Relaxed structures: Na3InP2

Biaxial strain was applied to Na3InP2 in the (001) plane. Positive strain is tensile. The atoms and the rest of the lattice relaxed, so that the only stress is the imposed one.

Na3InP2 (Ibam), relaxed in r2SCAN+D3(BJ)-ATM (our DFT code):
{"group": "Ibam", "cell": {"a": 6.444, "b": 13.781, "c": 6.404}, "sites": [["In", "4b", 0, 0.5, 0.25], ["Na", "4a", 0, 0, 0.25], ["Na", "8j", 0.2121, 0.3126, 0.5], ["P", "8j", 0.2176, 0.3897, 0]]}

Na3InP2 (Ibam), relaxed in WC (SIESTA):
{"group": "Ibam", "cell": {"a": 6.567, "b": 13.882, "c": 6.475}, "sites": [["In", "4b", 0, 0.5, 0.25], ["Na", "4a", 0, 0, 0.25], ["Na", "8j", 0.1992, 0.3103, 0.5], ["P", "8j", 0.2163, 0.3907, 0]]}

Na3InP2 (Ibam), -1% biaxial strain in the (001) plane, relaxed in r2SCAN (our DFT code):
{"group": "Ibam", "cell": {"a": 6.62, "b": 13.628, "c": 6.492}, "sites": [["In", "4b", 0, 0.5, 0.25], ["Na", "4a", 0, 0, 0.25], ["Na", "8j", 0.1939, 0.3098, 0.5], ["P", "8j", 0.2153, 0.3918, 0]]}

Na3InP2 (Ibam), -1% biaxial strain in the (001) plane, relaxed in PBEsol (our DFT code):
{"group": "Ibam", "cell": {"a": 6.568, "b": 13.605, "c": 6.482}, "sites": [["In", "4b", 0, 0.5, 0.25], ["Na", "4a", 0, 0, 0.25], ["Na", "8j", 0.1968, 0.3101, 0.5], ["P", "8j", 0.2153, 0.3916, 0]]}

Na3InP2 (Ibam), -1% biaxial strain in the (001) plane, relaxed in WC (SIESTA):
{"group": "Ibam", "cell": {"a": 6.492, "b": 13.746, "c": 6.531}, "sites": [["In", "4b", 0, 0.5, 0.25], ["Na", "4a", 0, 0, 0.25], ["Na", "8j", 0.2096, 0.3124, 0.5], ["P", "8j", 0.2169, 0.3904, 0]]}

Na3InP2 (Ibam), -2% biaxial strain in the (001) plane, relaxed in r2SCAN (our DFT code):
{"group": "Ibam", "cell": {"a": 6.553, "b": 13.49, "c": 6.55}, "sites": [["In", "4b", 0, 0.5, 0.25], ["Na", "4a", 0, 0, 0.25], ["Na", "8j", 0.2023, 0.3117, 0.5], ["P", "8j", 0.216, 0.3917, 0]]}

Na3InP2 (Ibam), -2% biaxial strain in the (001) plane, relaxed in PBEsol (our DFT code):
{"group": "Ibam", "cell": {"a": 6.501, "b": 13.467, "c": 6.54}, "sites": [["In", "4b", 0, 0.5, 0.25], ["Na", "4a", 0, 0, 0.25], ["Na", "8j", 0.2054, 0.3121, 0.5], ["P", "8j", 0.2159, 0.3913, 0]]}

Na3InP2 (Ibam), -2% biaxial strain in the (001) plane, relaxed in WC (SIESTA):
{"group": "Ibam", "cell": {"a": 6.427, "b": 13.607, "c": 6.589}, "sites": [["In", "4b", 0, 0.5, 0.25], ["Na", "4a", 0, 0, 0.25], ["Na", "8j", 0.2188, 0.3142, 0.5], ["P", "8j", 0.2175, 0.3901, 0]]}

Na3InP2 (Ibam), -3% biaxial strain in the (001) plane, relaxed in r2SCAN (our DFT code):
{"group": "Ibam", "cell": {"a": 6.486, "b": 13.353, "c": 6.609}, "sites": [["In", "4b", 0, 0.5, 0.25], ["Na", "4a", 0, 0, 0.25], ["Na", "8j", 0.2115, 0.3138, 0.5], ["P", "8j", 0.2167, 0.3915, 0]]}

Na3InP2 (Ibam), -3% biaxial strain in the (001) plane, relaxed in PBEsol (our DFT code):
{"group": "Ibam", "cell": {"a": 6.435, "b": 13.33, "c": 6.601}, "sites": [["In", "4b", 0, 0.5, 0.25], ["Na", "4a", 0, 0, 0.25], ["Na", "8j", 0.2147, 0.3141, 0.5], ["P", "8j", 0.2165, 0.3912, 0]]}

Na3InP2 (Ibam), -3% biaxial strain in the (001) plane, relaxed in r2SCAN+D3(BJ)-ATM (our DFT code):
{"group": "Ibam", "cell": {"a": 6.246, "b": 13.368, "c": 6.577}, "sites": [["In", "4b", 0, 0.5, 0.25], ["Na", "4a", 0, 0, 0.25], ["Na", "8j", 0.2412, 0.3175, 0.5], ["P", "8j", 0.2195, 0.389, 0]]}

Na3InP2 (Ibam), -3% biaxial strain in the (001) plane, relaxed in WC (SIESTA):
{"group": "Ibam", "cell": {"a": 6.361, "b": 13.469, "c": 6.649}, "sites": [["In", "4b", 0, 0.5, 0.25], ["Na", "4a", 0, 0, 0.25], ["Na", "8j", 0.2288, 0.316, 0.5], ["P", "8j", 0.2181, 0.3899, 0]]}

Na3InP2 (Ibam), -3% biaxial strain in the (001) plane, other dimensions held, relaxed in r2SCAN (our DFT code):
{"group": "Ibam", "cell": {"a": 6.486, "b": 13.353, "c": 6.438}, "sites": [["In", "4b", 0, 0.5, 0.25], ["Na", "4a", 0, 0, 0.25], ["Na", "8j", 0.2138, 0.3147, 0.5], ["P", "8j", 0.2185, 0.3897, 0]]}

Na3InP2 (Ibam), -3% biaxial strain in the (001) plane, other dimensions held, relaxed in PBEsol (our DFT code):
{"group": "Ibam", "cell": {"a": 6.435, "b": 13.33, "c": 6.426}, "sites": [["In", "4b", 0, 0.5, 0.25], ["Na", "4a", 0, 0, 0.25], ["Na", "8j", 0.2173, 0.3151, 0.5], ["P", "8j", 0.2185, 0.3893, 0]]}

Na3InP2 (Ibam), -3% biaxial strain in the (001) plane, other dimensions held, relaxed in WC (SIESTA):
{"group": "Ibam", "cell": {"a": 6.361, "b": 13.469, "c": 6.477}, "sites": [["In", "4b", 0, 0.5, 0.25], ["Na", "4a", 0, 0, 0.25], ["Na", "8j", 0.2294, 0.3166, 0.5], ["P", "8j", 0.2202, 0.3882, 0]]}
